Relaxed structures: LaCrSe3

Films of LaCrSe3 with (010) faces were cut to different thicknesses. Each has the bulk's composition, and bare surfaces. The in-plane lattice was held at the bulk's, and all atoms relaxed.

LaCrSe3 (Pnma), spin-polarized, relaxed in PBEsol:
{"group": "Pnma", "cell": {"a": 8.077, "b": 3.945, "c": 13.592}, "sites": [["Cr", "4c", 0.1631, 0.75, 0.5518], ["La", "4c", 0.0955, 0.25, 0.8282], ["Se", "4c", 0.0117, 0.75, 0.3937], ["Se", "4c", 0.1585, 0.75, 0.9961], ["Se", "4c", 0.1888, 0.25, 0.2127]]}

The (010) surface of LaCrSe3 (Pnma), 3.9 Å film, spin-polarized, relaxed in PBEsol:
20
Lattice="13.5915 0 0 0 8.0772 0 0 0 14.9726" pbc="T T F"
Se 9.146 1.974 5.773
Se 11.241 6.013 5.773
Se 0.587 1.065 6.024
Se 6.209 5.104 6.024
Se 5.236 0.74 6.733
Se 1.56 4.779 6.733
La 11.448 0.529 7.038
La 8.939 4.568 7.038
Cr 7.5 1.277 7.31
Cr 12.887 5.316 7.31
Cr 0.705 2.762 7.662
Cr 6.091 6.8 7.662
La 4.652 3.509 7.935
La 2.143 7.548 7.935
Se 12.032 3.298 8.24
Se 8.355 7.337 8.24
Se 7.383 2.974 8.949
Se 13.004 7.012 8.949
Se 2.35 2.064 9.199
Se 4.445 6.103 9.199

The (010) surface of LaCrSe3 (Pnma), 5.9 Å film, spin-polarized, relaxed in PBEsol:
30
Lattice="13.5915 0 0 0 8.0772 0 0 0 16.9453" pbc="T T F"
Se 5.06 0.972 5.581
Se 1.735 5.01 5.581
Se 13.581 1.214 6.516
Se 9.414 1.935 6.511
La 4.31 3.697 6.453
Se 6.807 5.253 6.516
Se 10.974 5.974 6.511
La 2.486 7.736 6.453
Cr 7.215 1.095 6.793
Cr 13.172 5.134 6.793
La 11.256 0.233 8.473
Se 2.996 1.902 8.473
Cr 0.617 2.395 8.473
Se 6.501 2.637 8.473
Se 12.226 3.671 8.473
La 9.131 4.271 8.473
Se 3.8 5.941 8.473
Cr 6.178 6.433 8.473
Se 0.294 6.675 8.473
Se 8.162 7.71 8.473
Cr 7.215 1.095 10.153
Cr 13.172 5.134 10.153
Se 13.581 1.214 10.429
Se 9.414 1.935 10.435
Se 6.807 5.253 10.429
Se 10.974 5.974 10.435
La 4.31 3.697 10.492
La 2.486 7.736 10.492
Se 5.06 0.972 11.364
Se 1.735 5.01 11.364

The (010) surface of LaCrSe3 (Pnma), 7.9 Å film, spin-polarized, relaxed in PBEsol:
40
Lattice="13.5915 0 0 0 8.0772 0 0 0 18.9179" pbc="T T F"
Se 9.427 2.265 6.171
Se 10.961 6.303 6.171
Se 5.194 0.483 6.318
Se 1.602 4.521 6.318
Se 0.302 1.233 6.484
Se 6.493 5.272 6.484
Cr 7.366 1.383 6.917
Cr 13.021 5.421 6.917
La 4.287 3.406 6.958
La 2.509 7.444 6.958
La 11.311 0.638 7.867
La 9.077 4.677 7.867
Cr 0.797 2.765 8.383
Cr 5.999 6.804 8.383
Se 12.191 3.847 8.473
Se 8.197 7.885 8.473
Se 6.701 2.751 8.74
Se 0.095 6.79 8.74
Se 2.962 1.632 8.892
Se 3.833 5.671 8.892
Se 9.758 2.407 10.026
Se 10.629 6.445 10.026
Se 13.496 1.287 10.178
Se 6.891 5.326 10.178
Se 5.395 0.192 10.445
Se 1.401 4.231 10.445
Cr 7.592 1.274 10.535
Cr 12.795 5.312 10.535
La 4.515 3.4 11.051
La 2.281 7.439 11.051
La 11.082 0.633 11.96
Cr 0.571 2.656 12.001
La 9.305 4.671 11.96
Cr 6.225 6.694 12.001
Se 7.098 2.806 12.434
Se 13.289 6.844 12.434
Se 11.99 3.556 12.6
Se 8.398 7.594 12.6
Se 2.631 1.774 12.747
Se 4.165 5.813 12.747
